Mn4CuTe8 (F-43m)

Mn4CuTe8 was derived from V4CuTe8 (F-43m) by replacing V by Mn.

Our DFT code relaxed the cell in r2SCAN, with our DFT code's soft PAW datasets, plane waves to 500 eV, Gaussian smearing of 0.1 eV. A copy was also relaxed with the hybrid HSE06 (our DFT code) and PBEsol (our DFT code).

Computing times, on virtual CPUs of a shared AMD EPYC server
Method | k-points | One run
r2SCAN (our DFT code) | 5×5×5 | 2.2 min on 1 CPU
PBEsol (our DFT code) | 5×5×5 | 77 s on 1 CPU
mBEEF (VASP) | 5×5×5 | not given
r2SCAN (our DFT code, second run) | 5×5×5 | 82 s on 1 CPU
HSE03 (VASP) | 3×3×3 | not given
HSE06 (our DFT code) | 5×5×5 | 85 s on 16 CPUs
PBEsol+DMFT (w2dynamics) | 6×6×6 | not given
One run is the wall time to compute the 13-atom cell from scratch, at fixed geometry with those k-points, plus any analysis of its bands, orbitals and charges, which differs between methods. DMFT's k-points and times are for primitive cells, which can have fewer atoms, and one run covers its bands and all the iterations of its loop.

r2SCAN tends to overstate a metal's moments. The formation energy's elemental references include antiferromagnetic fcc Mn. HSE06 tends to make a metal's bands too wide and its moments too large, so a GGA is often nearer to measurement. Bulk Mn4CuTe8 was computed with parallel spins. At its relaxed geometry under PBEsol, the lower of two antiparallel starts ends within 15 meV per magnetic atom, so the true order is left open. That test may not hold for r2SCAN, which finds much larger moments.

data_Mn4CuTe8
_symmetry_space_group_name_H-M 'F-43m'
_symmetry_Int_Tables_number 216
_cell_length_a 11.159
_cell_length_b 11.159
_cell_length_c 11.159
_cell_angle_alpha 90
_cell_angle_beta 90
_cell_angle_gamma 90
loop_
_atom_site_label
_atom_site_fract_x
_atom_site_fract_y
_atom_site_fract_z
Mn1 0.1207 0.1207 0.3793
Cu1 0 0 0
Te1 0.1315 0.1315 0.1315
Te2 0.1229 0.1229 0.6229

Formation energy (eV/atom): r2SCAN gives −0.398, HSE06 gives −0.357, PBEsol gives −0.152
Spin moment per atom (μB): r2SCAN gives 1.03, HSE06 gives 1.02, PBEsol gives 0.85
Volume per atom (Å³): r2SCAN gives 26.72, HSE06 gives 27.19, PBEsol gives 24.00
Bulk modulus (GPa): r2SCAN gives 39, PBEsol gives 39

It has no band gap in r2SCAN, and the states at the Fermi level are mainly Te p. It has none in HSE06 either. Dynamical mean-field theory (PBEsol+DMFT in w2dynamics; U = 6 eV and J = 0.76 eV on Mn d; a static U of 2 eV on Te p) describes the paramagnet at 600 K. Such results depend on U and J, and some true Mott insulators stay metals. The paramagnet is a bad metal, in which d electrons of Mn scatter too strongly to form quasiparticles, so it has no mass enhancement. It has unscreened d moments of up to 3.5 μB.

At 0 K, PBEsol finds no imaginary vibration at the zone centre.